Relaxed structures: Y2PdAg

One point defect at a time was put into Y2PdAg: Y vacancy; Pd-on-Y antisite; Y interstitial. The perfect cell has 32 atoms. Its lattice was held, and the atoms relaxed.

A neutral Y vacancy in Y2PdAg (P4/mmm), 32-atom cell, relaxed in r2SCAN:
{"group": "I4mm", "cell": {"a": 10.036, "c": 14.371}, "sites": [["Ag", "8d", 0, 0.2325, 0.2488], ["Ag", "8d", 0, 0.2419, 0.7483], ["Pd", "8d", 0, 0.2528, 0.4985], ["Pd", "8d", 0, 0.2814, 0.0085], ["Y", "2a", 0, 0, 0.0668], ["Y", "2a", 0, 0, 0.3837], ["Y", "2a", 0, 0, 0.6169], ["Y", "4b", 0, 0.5, 0.1293], ["Y", "4b", 0, 0.5, 0.3772], ["Y", "8c", 0.2383, 0.2383, 0.884], ["Y", "8c", 0.2493, 0.2493, 0.1216]]}

A neutral Y vacancy in Y2PdAg (P4/mmm), 32-atom cell, relaxed in PBEsol:
{"group": "I4mm", "cell": {"a": 9.915, "c": 14.236}, "sites": [["Ag", "8d", 0, 0.2283, 0.2475], ["Ag", "8d", 0, 0.2363, 0.7498], ["Pd", "8d", 0, 0.2563, 0.4989], ["Pd", "8d", 0, 0.2829, 0.0081], ["Y", "2a", 0, 0, 0.0641], ["Y", "2a", 0, 0, 0.3853], ["Y", "2a", 0, 0, 0.6148], ["Y", "4b", 0, 0.5, 0.1312], ["Y", "4b", 0, 0.5, 0.3758], ["Y", "8c", 0.2394, 0.2394, 0.8841], ["Y", "8c", 0.2495, 0.2495, 0.1219]]}

A neutral Pd-on-Y antisite in Y2PdAg (P4/mmm), 32-atom cell, relaxed in r2SCAN:
{"group": "I4mm", "cell": {"a": 10.036, "c": 14.371}, "sites": [["Ag", "8d", 0, 0.2343, 0.251], ["Ag", "8d", 0, 0.2394, 0.7487], ["Pd", "2a", 0, 0, 0.8676], ["Pd", "8d", 0, 0.2531, 0.4983], ["Pd", "8d", 0, 0.2792, 0.0082], ["Y", "2a", 0, 0, 0.0673], ["Y", "2a", 0, 0, 0.3837], ["Y", "2a", 0, 0, 0.6158], ["Y", "4b", 0, 0.5, 0.1297], ["Y", "4b", 0, 0.5, 0.3783], ["Y", "8c", 0.233, 0.233, 0.8844], ["Y", "8c", 0.2493, 0.2493, 0.1218]]}

A neutral Pd-on-Y antisite in Y2PdAg (P4/mmm), 32-atom cell, relaxed in PBEsol:
{"group": "I4mm", "cell": {"a": 9.915, "c": 14.236}, "sites": [["Ag", "8d", 0, 0.2325, 0.2498], ["Ag", "8d", 0, 0.2344, 0.7496], ["Pd", "2a", 0, 0, 0.8753], ["Pd", "8d", 0, 0.2561, 0.4979], ["Pd", "8d", 0, 0.2772, 0.007], ["Y", "2a", 0, 0, 0.075], ["Y", "2a", 0, 0, 0.3837], ["Y", "2a", 0, 0, 0.6131], ["Y", "4b", 0, 0.5, 0.13], ["Y", "4b", 0, 0.5, 0.3773], ["Y", "8c", 0.2343, 0.2343, 0.8838], ["Y", "8c", 0.25, 0.25, 0.6215]]}

A neutral Y interstitial in Y2PdAg (P4/mmm), 32-atom cell, relaxed in r2SCAN:
33
Lattice="7.0964 7.0964 0 7.0964 -7.0964 0 0 7.0964 -7.1856" pbc="T T T"
Pd 5.301 1.861 -7.139
Pd 8.81 5.369 -7.019
Pd 12.222 5.462 -6.908
Pd 8.902 8.781 -6.908
Pd 8.737 2.234 -6.724
Pd 5.675 5.296 -6.724
Y 6.958 10.613 -5.853
Y 3.588 7.244 -5.561
Y 7.142 0.053 -5.525
Y 3.493 3.701 -5.525
Y 10.67 7.23 -5.269
Y 6.989 3.548 -5.158
Y 10.598 3.73 -5.237
Y 7.171 7.157 -5.237
Ag 5.766 -1.921 -3.88
Ag 1.519 2.325 -3.88
Ag 8.834 1.704 -3.717
Ag 5.145 5.393 -3.717
Ag 8.755 -1.782 -3.636
Ag 12.503 1.966 -3.546
Ag 5.139 1.699 -3.287
Ag 8.875 5.435 -3.319
Y 7.024 3.583 -1.808
Y 4.347 -1.05 -1.692
Y 10.515 -0.022 -1.68
Y 2.391 0.906 -1.692
Y 10.394 3.163 -1.66
Y 6.604 6.953 -1.66
Y 7.06 -3.477 -1.563
Y 7.268 0.164 -1.595
Y 3.604 3.827 -1.595
Pd 5.088 1.648 -0.349
Pd 8.868 5.427 -0.274

A neutral Y interstitial in Y2PdAg (P4/mmm), 32-atom cell, relaxed in PBEsol:
33
Lattice="7.0111 7.0111 0 7.0111 -7.0111 0 0 7.0111 -7.1182" pbc="T T T"
Pd 5.225 1.826 -7.072
Pd 8.705 5.306 -6.915
Pd 12.06 5.406 -6.845
Pd 8.805 8.661 -6.845
Pd 8.655 2.229 -6.661
Pd 5.628 5.256 -6.661
Y 6.873 10.485 -5.815
Y 7.058 0.061 -5.493
Y 3.46 3.659 -5.493
Y 3.544 7.155 -5.524
Y 10.484 3.686 -5.172
Y 7.086 7.085 -5.172
Y 10.538 7.139 -5.193
Y 6.9 3.501 -5.094
Ag 5.722 -1.891 -3.843
Ag 1.509 2.323 -3.843
Ag 8.73 1.666 -3.685
Ag 5.065 5.331 -3.685
Ag 8.668 -1.743 -3.626
Ag 12.358 1.948 -3.511
Ag 5.076 1.676 -3.251
Ag 8.755 5.356 -3.291
Y 6.924 3.524 -1.785
Y 4.285 -1.044 -1.683
Y 10.39 -0.021 -1.667
Y 2.355 0.886 -1.683
Y 10.264 3.126 -1.651
Y 6.525 6.865 -1.651
Y 7.178 0.142 -1.579
Y 3.541 3.779 -1.579
Y 6.975 -3.436 -1.542
Pd 5.029 1.629 -0.347
Pd 8.748 5.348 -0.271
